Relaxed structures: PdCu

In PdCu, every Cu atom was replaced by Mg or Mn. Each began in the structure of PdCu, and the atoms and the lattice relaxed within its symmetry.

PdCu (Pm-3m), relaxed in PBE (VASP):
{"group": "Pm-3m", "cell": {"a": 3.015}, "sites": [["Cu", "1a", 0, 0, 0], ["Pd", "1b", 0.5, 0.5, 0.5]]}

PdMn (Pm-3m), spin-polarized, not the ground state, relaxed in PBE (VASP):
{"group": "Pm-3m", "cell": {"a": 3.123}, "sites": [["Mn", "1a", 0, 0, 0], ["Pd", "1b", 0.5, 0.5, 0.5]]}

PdMn (Pm-3m), spin-polarized, not the ground state, relaxed in MS2 (GPAW):
{"group": "Pm-3m", "cell": {"a": 3.094}, "sites": [["Mn", "1a", 0, 0, 0], ["Pd", "1b", 0.5, 0.5, 0.5]]}
